Relaxed structures: Sr2TiVO6

Biaxial strain was applied to Sr2TiVO6 in the (100) plane. Positive strain is tensile. Indices refer to the conventional cell of the ordered crystal (P4/mmm). On the cubic axes of the simpler crystal in which Ti and V aren't told apart, (100) is of the type {110}. The atoms and the rest of the lattice relaxed, so that the only stress is the imposed one.

Sr2TiVO6 (P4/mmm), spin-polarized, unstable to distortion according to a learned potential, relaxed in PBE (VASP):
{"group": "P4/mmm", "cell": {"a": 5.531, "c": 3.898}, "sites": [["O", "1a", 0, 0, 0], ["O", "1c", 0.5, 0.5, 0], ["O", "4k", 0.2472, 0.2472, 0.5], ["Sr", "2f", 0, 0.5, 0], ["Ti", "1d", 0.5, 0.5, 0.5], ["V", "1b", 0, 0, 0.5]]}

Sr2TiVO6 (P4/mmm), -0.8% biaxial strain in the (100) plane, spin-polarized, relaxed in PBE (VASP):
{"group": "Pmmm", "cell": {"a": 3.867, "b": 5.487, "c": 5.559}, "sites": [["O", "1a", 0, 0, 0], ["O", "1g", 0, 0.5, 0.5], ["O", "4v", 0.5, 0.2473, 0.2472], ["Sr", "1c", 0, 0, 0.5], ["Sr", "1e", 0, 0.5, 0], ["Ti", "1h", 0.5, 0.5, 0.5], ["V", "1b", 0.5, 0, 0]]}

Sr2TiVO6 (P4/mmm), +0.8% biaxial strain in the (100) plane, spin-polarized, relaxed in PBE (VASP):
{"group": "Pmmm", "cell": {"a": 3.929, "b": 5.504, "c": 5.575}, "sites": [["O", "1a", 0, 0, 0], ["O", "1g", 0, 0.5, 0.5], ["O", "4v", 0.5, 0.2473, 0.2471], ["Sr", "1c", 0, 0, 0.5], ["Sr", "1e", 0, 0.5, 0], ["Ti", "1h", 0.5, 0.5, 0.5], ["V", "1b", 0.5, 0, 0]]}

Sr2TiVO6 (P4/mmm), +1.6% biaxial strain in the (100) plane, spin-polarized, relaxed in PBE (VASP):
{"group": "Pmmm", "cell": {"a": 3.961, "b": 5.477, "c": 5.62}, "sites": [["O", "1a", 0, 0, 0], ["O", "1g", 0, 0.5, 0.5], ["O", "4v", 0.5, 0.2474, 0.2471], ["Sr", "1c", 0, 0, 0.5], ["Sr", "1e", 0, 0.5, 0], ["Ti", "1h", 0.5, 0.5, 0.5], ["V", "1b", 0.5, 0, 0]]}

Sr2TiVO6 (P4/mmm), +1.6% biaxial strain in the (100) plane, other dimensions held, spin-polarized, relaxed in PBE (VASP):
{"group": "Pmmm", "cell": {"a": 3.961, "b": 5.531, "c": 5.62}, "sites": [["O", "1a", 0, 0, 0], ["O", "1g", 0, 0.5, 0.5], ["O", "4v", 0.5, 0.2473, 0.2472], ["Sr", "1c", 0, 0, 0.5], ["Sr", "1e", 0, 0.5, 0], ["Ti", "1h", 0.5, 0.5, 0.5], ["V", "1b", 0.5, 0, 0]]}
